Relaxed structures: WSTe

One point defect at a time was put into WSTe: W-on-Te antisite (site 2 of 2); W vacancy (next to 6 S); W vacancy (next to 6 Te). The perfect cell has 36 atoms. Its lattice was held, and the atoms relaxed.

WSTe (P-6m2), relaxed in r2SCAN+rVV10:
{"group": "P-6m2", "cell": {"a": 3.341, "c": 26.746}, "sites": [["S", "2g", 0, 0, 0.3063], ["S", "2i", "2/3", "1/3", 0.0561], ["Te", "2g", 0, 0, 0.1799], ["Te", "2i", "2/3", "1/3", 0.4294], ["W", "1a", 0, 0, 0], ["W", "1b", 0, 0, 0.5], ["W", "2i", "2/3", "1/3", 0.251]]}

WSTe (P-6m2), relaxed in rVV10:
{"group": "P-6m2", "cell": {"a": 3.394, "c": 26.786}, "sites": [["S", "2g", 0, 0, 0.3069], ["S", "2h", "1/3", "2/3", 0.0567], ["Te", "2g", 0, 0, 0.1789], ["Te", "2h", "1/3", "2/3", 0.4282], ["W", "1a", 0, 0, 0], ["W", "1b", 0, 0, 0.5], ["W", "2h", "1/3", "2/3", 0.2511]]}

A neutral W-on-Te antisite (site 2 of 2) in WSTe (P-6m2), 36-atom cell, relaxed in r2SCAN+rVV10:
{"group": "P31m", "cell": {"a": 5.787, "c": 26.746}, "sites": [["S", "1a", 0, 0, 0.0552], ["S", "1a", 0, 0, 0.9429], ["S", "2b", "1/3", "2/3", 0.0552], ["S", "2b", "1/3", "2/3", 0.9429], ["S", "3c", 0, 0.3306, 0.6918], ["S", "3c", 0, 0.3338, 0.3067], ["Te", "1a", 0, 0, 0.4273], ["Te", "2b", "1/3", "2/3", 0.432], ["Te", "2b", "1/3", "2/3", 0.5753], ["Te", "3c", 0, 0.3331, 0.1803], ["Te", "3c", 0, 0.3338, 0.8184], ["W", "1a", 0, 0, 0.2515], ["W", "1a", 0, 0, 0.5678], ["W", "1a", 0, 0, 0.7474], ["W", "2b", "1/3", "2/3", 0.2514], ["W", "2b", "1/3", "2/3", 0.7469], ["W", "3c", 0, 0.3099, 0.504], ["W", "3c", 0, 0.333, 0.9991]]}

A neutral W-on-Te antisite (site 2 of 2) in WSTe (P-6m2), 36-atom cell, relaxed in rVV10:
{"group": "P31m", "cell": {"a": 5.878, "c": 26.786}, "sites": [["S", "1a", 0, 0, 0.0561], ["S", "1a", 0, 0, 0.9425], ["S", "2b", "1/3", "2/3", 0.056], ["S", "2b", "1/3", "2/3", 0.9425], ["S", "3c", 0, 0.3306, 0.692], ["S", "3c", 0, 0.3338, 0.3067], ["Te", "1a", 0, 0, 0.4254], ["Te", "2b", "1/3", "2/3", 0.4304], ["Te", "2b", "1/3", "2/3", 0.576], ["Te", "3c", 0, 0.3331, 0.1786], ["Te", "3c", 0, 0.3338, 0.8204], ["W", "1a", 0, 0, 0.251], ["W", "1a", 0, 0, 0.5682], ["W", "1a", 0, 0, 0.7482], ["W", "2b", "1/3", "2/3", 0.2509], ["W", "2b", "1/3", "2/3", 0.7477], ["W", "3c", 0, 0.3102, 0.5036], ["W", "3c", 0, 0.3329, 0.9993]]}

A neutral W vacancy (next to 6 S) in WSTe (P-6m2), 36-atom cell, spin-polarized, relaxed in r2SCAN+rVV10:
{"group": "P-62m", "cell": {"a": 5.787, "c": 26.746}, "sites": [["S", "2e", 0, 0, 0.3043], ["S", "4h", "1/3", "2/3", 0.3044], ["S", "6i", 0, 0.6269, 0.057], ["Te", "2e", 0, 0, 0.1778], ["Te", "4h", "1/3", "2/3", 0.178], ["Te", "6i", 0, 0.6667, 0.4292], ["W", "1b", 0, 0, 0.5], ["W", "2c", "1/3", "2/3", 0], ["W", "2d", "1/3", "2/3", 0.5], ["W", "6i", 0, 0.6664, 0.2494]]}

A neutral W vacancy (next to 6 S) in WSTe (P-6m2), 36-atom cell, spin-polarized, relaxed in rVV10:
{"group": "P-62m", "cell": {"a": 5.878, "c": 26.786}, "sites": [["S", "2e", 0, 0, 0.3051], ["S", "4h", "1/3", "2/3", 0.3052], ["S", "6i", 0, 0.6267, 0.0576], ["Te", "2e", 0, 0, 0.1767], ["Te", "4h", "1/3", "2/3", 0.177], ["Te", "6i", 0, 0.6667, 0.428], ["W", "1b", 0, 0, 0.5], ["W", "2c", "1/3", "2/3", 0], ["W", "2d", "1/3", "2/3", 0.5], ["W", "6i", 0, 0.6667, 0.2496]]}

A neutral W vacancy (next to 6 Te) in WSTe (P-6m2), 36-atom cell, spin-polarized, relaxed in r2SCAN+rVV10:
{"group": "P-62m", "cell": {"a": 5.787, "c": 26.746}, "sites": [["S", "2e", 0, 0, 0.3051], ["S", "4h", "1/3", "2/3", 0.3053], ["S", "6i", 0, 0.6667, 0.0561], ["Te", "2e", 0, 0, 0.179], ["Te", "4h", "1/3", "2/3", 0.179], ["Te", "6i", 0, 0.6865, 0.43], ["W", "1a", 0, 0, 0], ["W", "2c", "1/3", "2/3", 0], ["W", "2d", "1/3", "2/3", 0.5], ["W", "6i", 0, 0.6662, 0.2501]]}

A neutral W vacancy (next to 6 Te) in WSTe (P-6m2), 36-atom cell, spin-polarized, relaxed in rVV10:
{"group": "P-62m", "cell": {"a": 5.878, "c": 26.786}, "sites": [["S", "2e", 0, 0, 0.3058], ["S", "4h", "1/3", "2/3", 0.3061], ["S", "6i", 0, 0.6667, 0.0567], ["Te", "2e", 0, 0, 0.1781], ["Te", "4h", "1/3", "2/3", 0.1779], ["Te", "6i", 0, 0.6845, 0.4288], ["W", "1a", 0, 0, 0], ["W", "2c", "1/3", "2/3", 0], ["W", "2d", "1/3", "2/3", 0.5], ["W", "6i", 0, 0.666, 0.2502]]}
